Crystal record: Hf3Mo2Pd (Cmmm)

The starting structure is a calculated one from the Alexandria database (agm005789456).

How was it computed?
Structure relaxed by r2SCAN in our DFT code. Also run on that structure: the hybrid HSE06 (our DFT code). Relaxed separately: PBEsol (our DFT code) and the machine-learned potential MACE-MPA-0.

Computing times, on virtual CPUs of a shared AMD EPYC server
Method | k-points | One run
r2SCAN (our DFT code) | 9×9×12 | 1.9 min on 1 CPU
r2SCAN (VASP) | 9×9×12 | not given
PBEsol (our DFT code) | 9×9×12 | 92 s on 1 CPU
r2SCAN+SOC (our DFT code) | 9×9×12 | 2.1 min on 4 CPUs
TM (VASP) | 9×9×12 | not given
HSE06 (our DFT code) | 9×9×11 | 43 s on 16 CPUs
HISS (our DFT code) | 9×9×11 | 44 s on 16 CPUs
MACE-MPA-0 | n/a | under 1 s on 1 CPU
One run is the wall time to compute the 6-atom cell from scratch, at fixed geometry with those k-points, plus any analysis of its bands, orbitals and charges, which differs between methods.

HSE06 tends to make a metal's bands too wide and its moments too large, so a GGA is often nearer to measurement. The density of states is a broadened average over interpolated bands, and can be 20% or more from the value at the Fermi level itself.

What does the calculation predict?
Formation energy (eV/atom): r2SCAN gives −0.278, PBEsol gives −0.286, MACE-MPA-0 gives −0.306
Volume per atom (Å³): r2SCAN gives 18.03, PBEsol gives 17.58, MACE-MPA-0 gives 18.26
Bulk modulus (GPa): PBEsol gives 172, MACE-MPA-0 gives 156
Density of states at E_F (states/eV per atom): r2SCAN gives 0.95, HSE06 gives 0.77, PBEsol gives 0.99
Shear modulus (GPa): PBEsol gives 62, MACE-MPA-0 gives 58
Debye temperature from elasticity (K): PBEsol gives 279, MACE-MPA-0 gives 271
Highest phonon at Γ (cm⁻¹): PBEsol gives 181, MACE-MPA-0 gives 152

It has no band gap in r2SCAN, and the states at the Fermi level are mainly Mo d and Hf d. It has none in HSE06 or HISS either.

What is known of its stability?
At 0 K, PBEsol finds no imaginary vibration at the zone centre.

Where are the atoms?
The crystal is orthorhombic (Cmmm). Its primitive cell in POSCAR format:
Hf3Mo2Pd
1.0
2.3737 -6.9034 0
2.3737 6.9034 0
0 0 3.3018
Mo Pd Hf
2 1 3
Direct
0.835 0.165 0.5
0.165 0.835 0.5
0.5 0.5 0.5
0 0 0
0.6702 0.3298 0
0.3298 0.6702 0